Relaxed structures: Ge3C

Shear strain was applied to Ge3C between [1-100] and [0001]. The strain is the decrease of the right angle between them, in hundredths of a radian. Only the atoms relaxed in the strained cells.

Ge3C (P3m1), +1.5% shear strain between [1-100] and [0001], relaxed in PBEsol (Quantum ESPRESSO):
{"group": "Cm", "cell": {"a": 6.233, "b": 3.598, "c": 12.161, "beta": 90.86}, "sites": [["C", "2a", 0.3334, 0, 0.8327], ["C", "2a", 0.4987, 0.5, 0.418], ["Ge", "2a", 0.0003, 0, 0.5809], ["Ge", "2a", 0.0007, 0, 0.8804], ["Ge", "2a", 0.1649, 0.5, 0.3702], ["Ge", "2a", 0.1676, 0.5, 0.1683], ["Ge", "2a", 0.3352, 0, 0.6684], ["Ge", "2a", 0.4991, 0.5, 0.0811]]}

Ge3C (P3m1), +3% shear strain between [1-100] and [0001], relaxed in PBEsol (Quantum ESPRESSO):
{"group": "Cm", "cell": {"a": 6.233, "b": 3.598, "c": 12.162, "beta": 91.72}, "sites": [["C", "2a", 0.334, 0, 0.8327], ["C", "2a", 0.4973, 0.5, 0.418], ["Ge", "2a", 0.0006, 0, 0.5809], ["Ge", "2a", 0.0017, 0, 0.8804], ["Ge", "2a", 0.1629, 0.5, 0.3701], ["Ge", "2a", 0.1683, 0.5, 0.1683], ["Ge", "2a", 0.3371, 0, 0.6685], ["Ge", "2a", 0.4981, 0.5, 0.081]]}

Ge3C (P3m1), +4.5% shear strain between [1-100] and [0001], relaxed in PBEsol (Quantum ESPRESSO):
{"group": "Cm", "cell": {"a": 6.234, "b": 3.598, "c": 12.164, "beta": 92.58}, "sites": [["C", "2a", 0.3344, 0, 0.8327], ["C", "2a", 0.4955, 0.5, 0.418], ["Ge", "2a", 0.002, 0, 0.5809], ["Ge", "2a", 0.0025, 0, 0.8804], ["Ge", "2a", 0.1605, 0.5, 0.37], ["Ge", "2a", 0.1685, 0.5, 0.1684], ["Ge", "2a", 0.3401, 0, 0.6687], ["Ge", "2a", 0.4965, 0.5, 0.0808]]}
